Relaxed structures: TiCoSb

One point defect at a time was put into TiCoSb: Ti vacancy; Ti-on-Sb antisite; H interstitial. The perfect cell has 24 atoms. Its lattice was held, and the atoms relaxed.

A neutral Ti vacancy in TiCoSb (F-43m), 24-atom cell, spin-polarized, relaxed in PBEsol (VASP):
{"group": "F-43m", "cell": {"a": 11.638}, "sites": [["Co", "16e", 0.1254, 0.1254, 0.6254], ["Co", "16e", 0.1261, 0.1261, 0.1261], ["Sb", "4c", 0.25, 0.25, 0.25], ["Sb", "4d", 0.25, 0.25, 0.75], ["Sb", "24f", 0, 0, 0.249], ["Ti", "4b", 0, 0, 0.5], ["Ti", "24g", 0.0021, 0.25, 0.75]]}

A neutral Ti-on-Sb antisite in TiCoSb (F-43m), 24-atom cell, spin-polarized, relaxed in r2SCAN (VASP):
{"group": "F-43m", "cell": {"a": 11.713}, "sites": [["Co", "16e", 0.1246, 0.1246, 0.1246], ["Co", "16e", 0.1298, 0.1298, 0.6298], ["Sb", "4c", 0.25, 0.25, 0.25], ["Sb", "24f", 0, 0, 0.2495], ["Ti", "4a", 0, 0, 0], ["Ti", "4b", 0, 0, 0.5], ["Ti", "4d", 0.25, 0.25, 0.75], ["Ti", "24g", 0.0008, 0.25, 0.25]]}

A neutral Ti-on-Sb antisite in TiCoSb (F-43m), 24-atom cell, spin-polarized, relaxed in PBEsol (VASP):
{"group": "F-43m", "cell": {"a": 11.638}, "sites": [["Co", "16e", 0.1246, 0.1246, 0.1246], ["Co", "16e", 0.1302, 0.1302, 0.6302], ["Sb", "4c", 0.25, 0.25, 0.25], ["Sb", "24f", 0, 0, 0.2496], ["Ti", "4a", 0, 0, 0], ["Ti", "4b", 0, 0, 0.5], ["Ti", "4d", 0.25, 0.25, 0.75], ["Ti", "24g", 0.0007, 0.25, 0.25]]}

A neutral H interstitial in TiCoSb (F-43m), 24-atom cell, spin-polarized, relaxed in r2SCAN (VASP):
25
Lattice="0 5.8564 5.8564 5.8564 0 5.8564 5.8564 5.8564 0" pbc="T T T"
H 0.116 1.406 1.406
Ti 0.012 2.888 2.888
Sb 2.912 2.86 2.86
Sb 5.857 5.718 2.949
Ti 2.91 5.789 2.879
Co 4.332 4.334 4.334
Co 7.311 7.257 4.342
Sb 5.857 2.949 5.718
Ti 2.91 2.879 5.789
Ti 0.012 5.779 5.779
Sb 2.912 5.807 5.807
Ti 5.849 5.832 5.832
Sb 8.789 5.804 5.804
Sb 5.849 8.728 5.795
Co 7.311 4.342 7.257
Co 4.389 7.262 7.262
Co 10.318 7.262 7.262
Co 7.311 10.181 7.267
Sb 5.849 5.795 8.728
Ti 5.849 8.692 8.692
Sb 8.789 8.72 8.72
Ti 8.776 11.652 8.728
Co 7.311 7.267 10.181
Co 10.248 10.19 10.19
Ti 8.776 8.728 11.652

A neutral H interstitial in TiCoSb (F-43m), 24-atom cell, spin-polarized, relaxed in PBEsol (VASP):
25
Lattice="0 5.8188 5.8188 5.8188 0 5.8188 5.8188 5.8188 0" pbc="T T T"
H 0.16 1.397 1.397
Sb 2.891 2.837 2.837
Ti 0.01 2.865 2.865
Sb 5.814 5.681 2.931
Co 4.295 4.306 4.306
Co 7.262 7.208 4.316
Sb 5.814 2.931 5.681
Ti 0.01 5.747 5.747
Sb 2.891 5.774 5.774
Ti 5.812 5.796 5.796
Sb 8.734 5.771 5.771
Sb 5.808 8.673 5.758
Ti 8.709 8.678 5.752
Co 7.262 4.316 7.208
Co 4.363 7.215 7.215
Co 10.26 7.215 7.215
Co 7.262 10.115 7.222
Ti 5.812 8.635 8.635
Sb 5.808 5.758 8.673
Ti 8.709 5.752 8.678
Sb 8.734 8.659 8.659
Ti 8.716 11.576 8.673
Co 7.262 7.222 10.115
Co 10.175 10.125 10.125
Ti 8.716 8.673 11.576
